Relaxed structures: Na6CS

In Na6CS, every S atom was replaced by O, Se or Te. Each began in the structure of Na6CS, and the atoms and the lattice relaxed within its symmetry.

Na6CS (P-6m2), unstable to distortion according to a learned potential, relaxed in PBE (VASP):
{"group": "P-6m2", "cell": {"a": 4.83, "c": 8.657}, "sites": [["C", "1a", 0, 0, 0], ["Na", "1e", "2/3", "1/3", 0], ["Na", "1f", "2/3", "1/3", 0.5], ["Na", "2g", 0, 0, 0.2914], ["Na", "2h", "1/3", "2/3", 0.1568], ["S", "1d", "1/3", "2/3", 0.5]]}

Na6CSe (P-6m2), unstable to distortion according to a learned potential, relaxed in PBE (VASP):
{"group": "P-6m2", "cell": {"a": 4.924, "c": 8.854}, "sites": [["C", "1a", 0, 0, 0], ["Na", "1e", "2/3", "1/3", 0], ["Na", "1f", "2/3", "1/3", 0.5], ["Na", "2g", 0, 0, 0.2845], ["Na", "2h", "1/3", "2/3", 0.1532], ["Se", "1d", "1/3", "2/3", 0.5]]}

Na6CTe (P-6m2), unstable to distortion according to a learned potential, relaxed in PBE (VASP):
{"group": "P-6m2", "cell": {"a": 5.1, "c": 9.213}, "sites": [["C", "1a", 0, 0, 0], ["Na", "1e", "2/3", "1/3", 0], ["Na", "1f", "2/3", "1/3", 0.5], ["Na", "2g", 0, 0, 0.2713], ["Na", "2h", "1/3", "2/3", 0.1475], ["Te", "1d", "1/3", "2/3", 0.5]]}

Na6CSe (P-6m2), held on the lattice of Na6CS, relaxed in PBE (VASP):
{"group": "P-6m2", "cell": {"a": 4.83, "c": 8.657}, "sites": [["C", "1a", 0, 0, 0], ["Na", "1e", "2/3", "1/3", 0], ["Na", "1f", "2/3", "1/3", 0.5], ["Na", "2g", 0, 0, 0.2877], ["Na", "2h", "1/3", "2/3", 0.1526], ["Se", "1d", "1/3", "2/3", 0.5]]}
